Relaxed structures: MnCo2O6

Sheets with different numbers of layers were taken from layered MnCo2O6, stacked as in the bulk. Each sheet stands free in vacuum, and its atoms and in-plane lattice relaxed.

MnCo2O6 (C2/m), spin-polarized, relaxed in PBE+D3(BJ) (GPAW):
{"group": "C2/m", "cell": {"a": 12.084, "b": 2.841, "c": 5.534, "beta": 101.21}, "sites": [["Co", "4i", 0.1672, 0, 0.3324], ["Mn", "2b", 0, 0.5, 0], ["O", "4i", 0.0075, 0, 0.2319], ["O", "4i", 0.1604, 0.5, 0.1067], ["O", "4i", 0.1768, 0.5, 0.557]]}

A sheet of MnCo2O6 (C2/m), 1 layer, spin-polarized, relaxed in PBE+D3(BJ) (GPAW):
9
Lattice="7.4755 -0.0053 0 -0.5383 2.7906 0 0 0 14.9253" pbc="T T F"
O 0.808 0.156 6.491
O 5.576 1.075 6.502
O 2.928 2.012 6.537
Co 2.409 0.465 7.473
Mn -0.269 1.395 7.463
Co 4.528 2.321 7.452
O 4.009 0.773 8.389
O 1.362 1.71 8.423
O 6.129 2.629 8.434

A sheet of MnCo2O6 (C2/m), 2 layers, spin-polarized, relaxed in PBE+D3(BJ) (GPAW):
18
Lattice="7.4867 -0.0028 0 -0.5382 2.79 0 0 0 19.3649" pbc="T T F"
O 0.818 0.158 6.451
O 5.599 1.08 6.463
O 2.946 2.015 6.509
Co 2.419 0.467 7.436
Mn -0.259 1.397 7.421
Co 4.55 2.325 7.414
O 4.023 0.776 8.337
O 1.369 1.711 8.379
O 6.152 2.634 8.389
O 2.383 0.46 10.986
O 7.215 1.392 11.028
O 4.548 2.324 10.976
Mn 4.011 0.774 11.944
Co 1.333 1.704 11.929
Co 6.151 2.633 11.95
O 0.806 0.155 12.856
O 5.64 1.088 12.902
O 2.934 2.013 12.914
